Relaxed structures: Ba3Bi2O7

Biaxial strain was applied to Ba3Bi2O7 in the (001) plane. Positive strain is tensile. Indices refer to the conventional cell of the ordered crystal (I4/mmm). The atoms and the rest of the lattice relaxed, so that the only stress is the imposed one.

Ba3Bi2O7 (I4/mmm), +1% biaxial strain in the (001) plane, relaxed in r2SCAN (VASP):
{"group": "I4/mmm", "cell": {"a": 4.422, "c": 22.039}, "sites": [["Ba", "2a", 0, 0, 0], ["Ba", "4e", 0, 0, 0.1855], ["Bi", "4e", 0, 0, 0.3995], ["O", "2b", 0, 0, 0.5], ["O", "4e", 0, 0, 0.3], ["O", "8g", 0, 0.5, 0.0989]]}

Ba3Bi2O7 (I4/mmm), +1% biaxial strain in the (001) plane, relaxed in PBEsol (VASP):
{"group": "I4/mmm", "cell": {"a": 4.407, "c": 21.836}, "sites": [["Ba", "2a", 0, 0, 0], ["Ba", "4e", 0, 0, 0.1853], ["Bi", "4e", 0, 0, 0.399], ["O", "2b", 0, 0, 0.5], ["O", "4e", 0, 0, 0.2989], ["O", "8g", 0, 0.5, 0.0992]]}

Ba3Bi2O7 (I4/mmm), +2% biaxial strain in the (001) plane, relaxed in r2SCAN (VASP):
{"group": "I4/mmm", "cell": {"a": 4.466, "c": 21.902}, "sites": [["Ba", "2a", 0, 0, 0], ["Ba", "4e", 0, 0, 0.1849], ["Bi", "4e", 0, 0, 0.3993], ["O", "2b", 0, 0, 0.5], ["O", "4e", 0, 0, 0.2997], ["O", "8g", 0, 0.5, 0.0991]]}

Ba3Bi2O7 (I4/mmm), +2% biaxial strain in the (001) plane, relaxed in PBEsol (VASP):
{"group": "I4/mmm", "cell": {"a": 4.45, "c": 21.702}, "sites": [["Ba", "2a", 0, 0, 0], ["Ba", "4e", 0, 0, 0.1846], ["Bi", "4e", 0, 0, 0.3988], ["O", "2b", 0, 0, 0.5], ["O", "4e", 0, 0, 0.2986], ["O", "8g", 0, 0.5, 0.0993]]}

Ba3Bi2O7 (I4/mmm), +3% biaxial strain in the (001) plane, relaxed in r2SCAN (VASP) (doubtful: two programs disagree under PBEsol):
{"group": "I4/mmm", "cell": {"a": 4.51, "c": 21.77}, "sites": [["Ba", "2a", 0, 0, 0], ["Ba", "4e", 0, 0, 0.1842], ["Bi", "4e", 0, 0, 0.399], ["O", "2b", 0, 0, 0.5], ["O", "4e", 0, 0, 0.2994], ["O", "8g", 0, 0.5, 0.0993]]}

Ba3Bi2O7 (I4/mmm), +3% biaxial strain in the (001) plane, relaxed in PBEsol (VASP) (doubtful: two programs disagree under PBEsol):
{"group": "I4/mmm", "cell": {"a": 4.494, "c": 21.572}, "sites": [["Ba", "2a", 0, 0, 0], ["Ba", "4e", 0, 0, 0.1839], ["Bi", "4e", 0, 0, 0.3985], ["O", "2b", 0, 0, 0.5], ["O", "4e", 0, 0, 0.2983], ["O", "8g", 0, 0.5, 0.0995]]}

Ba3Bi2O7 (I4/mmm), +3% biaxial strain in the (001) plane, other dimensions held, relaxed in r2SCAN (VASP):
{"group": "I4/mmm", "cell": {"a": 4.51, "c": 22.187}, "sites": [["Ba", "2a", 0, 0, 0], ["Ba", "4e", 0, 0, 0.1849], ["Bi", "4e", 0, 0, 0.3993], ["O", "2b", 0, 0, 0.5], ["O", "4e", 0, 0, 0.3005], ["O", "8g", 0, 0.5, 0.0994]]}

Ba3Bi2O7 (I4/mmm), +3% biaxial strain in the (001) plane, other dimensions held, relaxed in PBEsol (VASP):
{"group": "I4/mmm", "cell": {"a": 4.494, "c": 21.977}, "sites": [["Ba", "2a", 0, 0, 0], ["Ba", "4e", 0, 0, 0.1847], ["Bi", "4e", 0, 0, 0.3988], ["O", "2b", 0, 0, 0.5], ["O", "4e", 0, 0, 0.2994], ["O", "8g", 0, 0.5, 0.0998]]}
